Crystal record: SnSi3C (R3m)

The starting structure is that of Si (Fd-3m), with 1/5 of the Si replaced by Sn and 1/5 of the Si replaced by C in one ordered arrangement.

Method
We optimised the atoms and lattice with plane-wave r2SCAN in our DFT code, keeping the symmetry. For comparison we relaxed it with PBEsol (our DFT code) and the machine-learned potential PET-OMat-S.

Computing times, on virtual CPUs of a shared AMD EPYC server
Method | k-points | One run
r2SCAN (our DFT code) | 10×10×10 | 2.3 min on 1 CPU
r2SCAN (VASP) | 10×10×10 | not given
PBEsol (our DFT code) | 10×10×10 | 96 s on 1 CPU
r2SCAN+SOC (our DFT code) | 10×10×10 | 2.9 min on 2 CPUs
HSE06 (our DFT code) | 10×10×10 | 81 s on 16 CPUs
PET-OMat-S | n/a | under 1 s on 1 CPU
One run is the wall time to compute the 10-atom cell from scratch, at fixed geometry with those k-points, plus any analysis of its bands, orbitals and charges, which differs between methods.

The formation energy's elemental references include diamond-cubic C. The density of states is a broadened average over interpolated bands, and can be 20% or more from the value at the Fermi level itself.

Structure
The crystal is trigonal (R3m). Its primitive cell in fractional coordinates:
a, b, c = 3.715, 3.715, 15.67 Å; α, β, γ = 90°, 96.81°, 60°
C 0.4065 0.2967 0.1098
C 0.708 0.146 0.5621
Si 0.0946 0.9527 0.142
Si 0.898 0.551 0.3469
Si 0.1955 0.9022 0.2933
Si 0.4934 0.7533 0.74
Si 0.7893 0.1053 0.684
Si 0.5928 0.7036 0.8892
Sn 0.0102 0.4949 0.5153
Sn 0.3117 0.3442 0.9675

Properties
Property | r2SCAN | PBEsol | PET-OMat-S
Formation energy (eV/atom) | 0.460 | 0.456 | 0.450
Volume per atom (Å³) | 18.55 | 18.27 | 18.73
Bulk modulus (GPa) | n/a | 94 | 84
Density of states at E_F (states/eV per atom) | 0.12 | 0.19 | n/a
Highest phonon at Γ (cm⁻¹) | n/a | 729 | 730

It has no band gap in r2SCAN. It has none in HSE06 either.

Stability
At 0 K, PBEsol finds no imaginary vibration at the zone centre, though PET-OMat-S finds a vibration that is very soft or unstable. In r2SCAN it is unstable against its elements.